Relaxed structures: NaInSi2O6

In NaInSi2O6, one Si atom in 8 was replaced by B or Al. All runs used one cell of 40 atoms, in which the atoms and the lattice relaxed.

NaInSi2O6 (C2/c), relaxed in HSE06:
{"group": "C2/c", "cell": {"a": 9.958, "b": 9.166, "c": 5.393, "beta": 107.69}, "sites": [["In", "4e", 0, 0.3941, 0.25], ["Na", "4e", 0, 0.1989, 0.75], ["O", "8f", 0.1197, 0.4206, 0.6521], ["O", "8f", 0.1418, 0.244, 0.1819], ["O", "8f", 0.1522, 0.0093, 0.4774], ["Si", "8f", 0.2084, 0.0859, 0.2503]]}

NaInSi2O6 (C2/c), relaxed in r2SCAN:
{"group": "C2/c", "cell": {"a": 9.931, "b": 9.136, "c": 5.381, "beta": 107.42}, "sites": [["In", "4e", 0, 0.395, 0.25], ["Na", "4e", 0, 0.1977, 0.75], ["O", "8f", 0.1199, 0.4196, 0.6537], ["O", "8f", 0.1425, 0.2455, 0.1789], ["O", "8f", 0.1509, 0.0114, 0.479], ["Si", "8f", 0.208, 0.0864, 0.2499]]}

NaInSi2O6 (C2/c), relaxed in r2SCAN+rVV10:
{"group": "C2/c", "cell": {"a": 9.89, "b": 9.091, "c": 5.36, "beta": 107.18}, "sites": [["In", "4e", 0, 0.3953, 0.25], ["Na", "4e", 0, 0.1965, 0.75], ["O", "8f", 0.1198, 0.4189, 0.6543], ["O", "8f", 0.1431, 0.2468, 0.1762], ["O", "8f", 0.1499, 0.0136, 0.4813], ["Si", "8f", 0.2078, 0.0869, 0.2501]]}

B substituting for Si in NaInSi2O6 (C2/c), 1 in 8, spin-polarized, relaxed in HSE06:
40
Lattice="3.3581 -4.5586 5.0699 3.344 4.6068 5.122 -6.5629 -4.5433 5.0526" pbc="T T T"
O 0.781 -0.003 2.537
Na -0.981 -1.698 3.724
B 0.968 0.651 3.857
O 2.21 -2.362 4.182
O -2.56 -3.789 4.285
O 2.342 0.705 4.279
O 0.04 0.13 4.88
O -5.038 -4.424 4.953
O -0.514 -2.144 5.977
Si 0.872 -5.376 6.321
In -2.021 -3.534 6.337
Si 0.072 -0.7 6.309
In 2.901 1.011 6.311
Si -4.925 -5.265 6.387
Na 2.878 -2.845 6.418
O -3.562 -2.193 6.718
O -3.346 -5.259 6.809
O 1.394 2.358 6.793
O 1.618 -0.718 6.854
O -0.848 0.02 7.484
O 1.011 -4.419 7.662
O -1.465 -3.773 8.387
O 3.498 0.703 8.388
O -1.321 -6.837 8.51
O 3.717 -2.514 8.791
In -2.866 -5.486 8.881
Si 0.097 -3.746 8.85
Na -2.803 -1.748 8.909
In 2.091 -0.859 8.911
Si 5.046 0.801 8.899
Si -0.767 0.886 8.901
O 0.671 -2.308 9.224
O 0.222 -4.628 10.238
O 5.17 -0.13 10.26
O -2.281 -5.241 10.937
O 2.669 -0.677 10.937
O -2.157 -2.105 11.153
Si -0.721 -5.303 11.4
Na 1.259 -2.687 11.46
O -0.568 -4.397 12.779

B substituting for Si in NaInSi2O6 (C2/c), 1 in 8, spin-polarized, relaxed in PBEsol:
40
Lattice="3.3525 -4.5281 5.0908 3.3651 4.5891 5.1372 -6.5642 -4.5417 5.0556" pbc="T T T"
O 0.77 0.015 2.544
Na -1.047 -1.717 3.749
B 0.952 0.711 3.861
O 2.198 -2.327 4.22
O -2.533 -3.79 4.277
O 2.341 0.723 4.297
O 0.02 0.115 4.888
O -5.05 -4.397 4.965
O -0.484 -2.157 5.974
Si 0.877 -5.351 6.335
In -2.014 -3.551 6.337
Si 0.091 -0.707 6.345
In 2.914 1.003 6.339
Si -4.925 -5.253 6.397
Na 2.925 -2.814 6.437
O -3.556 -2.219 6.729
O -3.337 -5.263 6.817
O 1.391 2.322 6.836
O 1.646 -0.735 6.871
O -0.852 0.005 7.505
O 1.028 -4.368 7.668
O -1.48 -3.749 8.406
O 3.508 0.714 8.424
O -1.295 -6.779 8.526
O 3.728 -2.473 8.825
In -2.873 -5.46 8.901
Si 0.092 -3.718 8.865
Na -2.842 -1.759 8.934
In 2.162 -0.922 8.932
Si 5.067 0.811 8.926
Si -0.732 0.88 8.928
O 0.627 -2.262 9.264
O 0.247 -4.627 10.245
O 5.214 -0.145 10.282
O -2.281 -5.234 10.965
O 2.681 -0.68 10.979
O -2.134 -2.12 11.172
Si -0.708 -5.288 11.419
Na 1.263 -2.684 11.494
O -0.533 -4.363 12.793

B substituting for Si in NaInSi2O6 (C2/c), 1 in 8, spin-polarized, relaxed in r2SCAN:
40
Lattice="3.3528 -4.5321 5.0719 3.3489 4.5907 5.1269 -6.5442 -4.5278 5.0392" pbc="T T T"
O 0.77 -0.002 2.531
Na -0.994 -1.697 3.724
B 0.962 0.675 3.847
O 2.2 -2.335 4.2
O -2.541 -3.77 4.266
O 2.338 0.719 4.273
O -5.032 -4.39 4.941
O 0.026 0.139 4.875
O -0.494 -2.143 5.959
Si 0.879 -5.351 6.323
In -2.007 -3.533 6.326
Si 0.079 -0.697 6.31
In 2.907 1.005 6.315
Si -4.911 -5.244 6.368
Na 2.891 -2.824 6.419
O -3.554 -2.201 6.723
O -3.331 -5.248 6.791
O 1.626 -0.722 6.846
O 1.39 2.334 6.809
O -0.848 0.014 7.482
O 1.028 -4.38 7.656
O -1.457 -3.748 8.389
O 3.506 0.714 8.4
O -1.292 -6.783 8.491
Si 0.105 -3.722 8.85
O 3.715 -2.481 8.789
In -2.852 -5.452 8.871
Na -2.791 -1.736 8.902
In 2.121 -0.871 8.909
Si 5.055 0.809 8.909
Si -0.745 0.89 8.894
O 0.654 -2.277 9.235
O 0.245 -4.62 10.229
O 5.19 -0.137 10.262
O -2.266 -5.225 10.939
O 2.679 -0.673 10.948
O -2.127 -2.105 11.133
Si -0.703 -5.28 11.398
Na 1.263 -2.677 11.46
O -0.535 -4.359 12.767

B substituting for Si in NaInSi2O6 (C2/c), 1 in 8, spin-polarized, relaxed in r2SCAN+rVV10:
40
Lattice="3.3484 -4.5087 5.0645 3.3455 4.5684 5.12 -6.5094 -4.5054 5.0136" pbc="T T T"
O 0.76 -0.018 2.535
Na -0.991 -1.684 3.715
B 0.961 0.676 3.838
O -2.52 -3.743 4.248
O 2.19 -2.313 4.21
O 2.335 0.723 4.263
O -5.015 -4.348 4.929
O 0.022 0.154 4.871
O -0.474 -2.144 5.933
Si 0.888 -5.328 6.305
Si -4.881 -5.222 6.342
In -1.989 -3.519 6.307
Si 0.089 -0.698 6.295
In 2.907 1 6.303
Na 2.899 -2.814 6.41
O -3.54 -2.201 6.715
O -3.304 -5.228 6.763
O 1.635 -0.724 6.829
O 1.385 2.312 6.806
O -0.842 -0.002 7.471
O 1.049 -4.341 7.625
O -1.44 -3.724 8.369
O 3.507 0.719 8.386
O -1.26 -6.734 8.453
In -2.825 -5.422 8.843
Si 0.123 -3.701 8.825
O 3.721 -2.455 8.761
Na -2.763 -1.718 8.873
In 2.131 -0.866 8.888
Si 5.054 0.81 8.895
Si -0.725 0.892 8.87
O 0.657 -2.255 9.224
O 0.277 -4.617 10.19
O 5.201 -0.155 10.233
O -2.24 -5.205 10.91
O 2.686 -0.673 10.926
O -2.087 -2.105 11.085
Si -0.677 -5.256 11.366
Na 1.282 -2.673 11.431
O -0.496 -4.315 12.721

Al substituting for Si in NaInSi2O6 (C2/c), 1 in 8, spin-polarized, relaxed in HSE06:
40
Lattice="3.3779 -4.5954 5.1477 3.323 4.5911 5.1794 -6.6455 -4.5353 5.1985" pbc="T T T"
O 0.708 -0.078 2.331
Na -1.198 -1.787 3.873
Al 0.9 0.657 3.888
O 2.234 -2.336 4.196
O -2.614 -3.748 4.414
O 2.543 0.715 4.398
O -0.183 0.095 5.12
O 1.772 -4.651 5.256
O -0.524 -2.234 6.174
Si 0.866 -5.374 6.435
In 2.949 0.991 6.428
Si -4.96 -5.337 6.46
In -2.073 -3.571 6.512
Na 2.824 -2.781 6.453
Si -0.02 -0.754 6.499
O 1.395 2.368 6.788
O -3.582 -2.178 6.89
O -3.401 -5.257 6.976
O 1.546 -0.684 6.993
O -0.928 -0.069 7.699
O 0.982 -4.532 7.865
O 3.461 0.755 8.512
O -1.469 -3.83 8.55
O -1.362 -6.903 8.675
O 3.543 -2.306 8.751
Si 0.082 -3.805 9.045
Si 5.018 0.802 9.024
In -2.856 -5.504 9.08
Na -2.788 -1.808 9.069
In 2.004 -0.788 9.063
Si -0.848 0.847 9.07
O 0.699 -2.372 9.381
O -1.742 0.095 10.213
O 0.137 -4.642 10.476
O 2.631 -0.697 11.113
O -2.341 -5.337 11.187
O -2.115 -2.229 11.295
Na 1.301 -2.724 11.629
Si -0.783 -5.338 11.66
O -0.7 -4.463 13.071

Al substituting for Si in NaInSi2O6 (C2/c), 1 in 8, spin-polarized, relaxed in PBEsol:
40
Lattice="3.3793 -4.5778 5.1906 3.3661 4.555 5.1788 -6.6446 -4.5636 5.1988" pbc="T T T"
O 0.699 -0.084 2.367
Na -1.211 -1.795 3.885
Al 0.875 0.754 3.914
O 2.234 -2.318 4.246
O -2.581 -3.802 4.409
O 2.546 0.711 4.427
O -0.19 0.081 5.147
O 1.804 -4.653 5.285
O -0.477 -2.284 6.156
Si -4.949 -5.352 6.483
Si 0.884 -5.361 6.468
In -2.045 -3.621 6.505
Na 2.908 -2.774 6.49
Si 0.017 -0.793 6.514
In 2.972 0.933 6.463
O 1.428 2.316 6.818
O -3.565 -2.248 6.871
O -3.381 -5.302 6.988
O 1.587 -0.734 7
O -0.921 -0.138 7.715
O 1.006 -4.493 7.89
O -1.486 -3.841 8.57
O 3.484 0.766 8.552
O -1.321 -6.896 8.72
O 3.675 -2.228 8.714
In -2.862 -5.522 9.099
Si 0.071 -3.804 9.077
Na -2.879 -1.842 9.094
In 2.112 -0.918 9.068
Si -0.784 0.782 9.088
Si 5.052 0.781 9.051
O 0.63 -2.348 9.453
O -1.713 0.058 10.241
O 0.165 -4.686 10.489
O -2.326 -5.374 11.206
O 2.678 -0.758 11.154
O -2.084 -2.287 11.32
Si -0.759 -5.38 11.683
Na 1.365 -2.789 11.658
O -0.644 -4.484 13.084

Al substituting for Si in NaInSi2O6 (C2/c), 1 in 8, spin-polarized, relaxed in r2SCAN:
40
Lattice="3.3781 -4.57 5.1501 3.3339 4.575 5.1831 -6.6194 -4.5216 5.1735" pbc="T T T"
O 0.696 -0.091 2.34
Na -1.176 -1.774 3.857
Al 0.896 0.695 3.877
O 2.231 -2.314 4.216
O -2.59 -3.737 4.388
O 2.543 0.725 4.395
O -0.188 0.114 5.114
O 1.796 -4.647 5.253
O -0.496 -2.228 6.141
Si 0.882 -5.355 6.433
Si -4.938 -5.32 6.435
In 2.961 0.979 6.431
In -2.05 -3.571 6.488
Na 2.831 -2.775 6.464
Si -0.004 -0.746 6.489
O 1.399 2.34 6.807
O -3.378 -5.251 6.949
O -3.567 -2.192 6.882
O 1.562 -0.688 6.978
O -0.921 -0.08 7.692
O 1.006 -4.491 7.851
O -1.452 -3.803 8.538
O 3.477 0.774 8.524
O -1.322 -6.853 8.648
O 3.594 -2.253 8.733
Si 0.097 -3.785 9.036
Si 5.035 0.806 9.033
In -2.836 -5.475 9.061
Na -2.778 -1.789 9.052
In 2.049 -0.804 9.05
Si -0.815 0.849 9.056
O 0.687 -2.341 9.389
O -1.722 0.117 10.205
O 0.166 -4.64 10.457
O 2.655 -0.703 11.116
O -2.316 -5.323 11.179
O -2.069 -2.232 11.262
Si -0.756 -5.322 11.649
Na 1.311 -2.72 11.623
O -0.649 -4.426 13.045

Al substituting for Si in NaInSi2O6 (C2/c), 1 in 8, spin-polarized, relaxed in r2SCAN+rVV10:
40
Lattice="3.3731 -4.5485 5.1441 3.329 4.5547 5.1781 -6.5712 -4.5 5.1425" pbc="T T T"
O 0.675 -0.134 2.356
Na -1.15 -1.754 3.841
Al 0.893 0.694 3.869
O 2.222 -2.292 4.227
O -2.565 -3.711 4.369
O 2.538 0.737 4.383
O -0.192 0.136 5.114
O -0.467 -2.227 6.111
Si -4.9 -5.306 6.409
Si 0.897 -5.333 6.417
In 2.961 0.976 6.418
In -2.024 -3.555 6.465
Na 2.832 -2.774 6.456
Si 0.009 -0.743 6.474
O 1.398 2.319 6.809
O -3.342 -5.232 6.921
O -3.548 -2.193 6.868
O 1.573 -0.685 6.96
O -0.912 -0.101 7.687
O 1.041 -4.446 7.818
O -1.423 -3.777 8.513
O 3.482 0.781 8.51
O -1.286 -6.809 8.608
O 3.593 -2.238 8.686
In -2.798 -5.442 9.029
Si 0.125 -3.763 9.01
Na -2.739 -1.765 9.018
In 2.065 -0.792 9.031
Si 5.036 0.809 9.02
Si -0.793 0.851 9.034
O 0.704 -2.319 9.38
O -1.706 0.141 10.192
O 0.206 -4.641 10.414
O 5.145 -0.094 10.405
O -2.281 -5.3 11.147
O 2.668 -0.701 11.096
O -2.01 -2.239 11.204
Si -0.722 -5.298 11.614
Na 1.338 -2.718 11.595
O -0.594 -4.382 12.994
